Relaxed structures: Ga3Al2As2Sb3

In Ga3Al2As2Sb3, every As atom was replaced by N or P. Each began in the structure of Ga3Al2As2Sb3, and the atoms and the lattice relaxed within its symmetry.

Ga3Al2As2Sb3 (I-4m2), relaxed in PBEsol (VASP):
{"group": "I-4m2", "cell": {"a": 4.217, "c": 29.637}, "sites": [["Al", "4e", 0, 0, 0.394], ["As", "4f", 0, 0.5, 0.6515], ["Ga", "2a", 0, 0, 0], ["Ga", "4e", 0, 0, 0.1975], ["Sb", "2c", 0, 0.5, 0.25], ["Sb", "4f", 0, 0.5, 0.0525]]}

Ga3Al2N2Sb3 (I-4m2), unstable to distortion according to a learned potential, relaxed in PBEsol (VASP):
{"group": "I-4m2", "cell": {"a": 3.7, "c": 29.143}, "sites": [["Al", "4e", 0, 0, 0.3731], ["Ga", "2a", 0, 0, 0], ["Ga", "4e", 0, 0, 0.1838], ["N", "4f", 0, 0.5, 0.6521], ["Sb", "2c", 0, 0.5, 0.25], ["Sb", "4f", 0, 0.5, 0.0607]]}

Ga3Al2P2Sb3 (I-4m2), held on the lattice of Ga3Al2As2Sb3, relaxed in PBEsol (VASP):
{"group": "I-4m2", "cell": {"a": 4.217, "c": 29.637}, "sites": [["Al", "4e", 0, 0, 0.3913], ["Ga", "2a", 0, 0, 0], ["Ga", "4e", 0, 0, 0.1962], ["P", "4f", 0, 0.5, 0.652], ["Sb", "2c", 0, 0.5, 0.25], ["Sb", "4f", 0, 0.5, 0.0538]]}
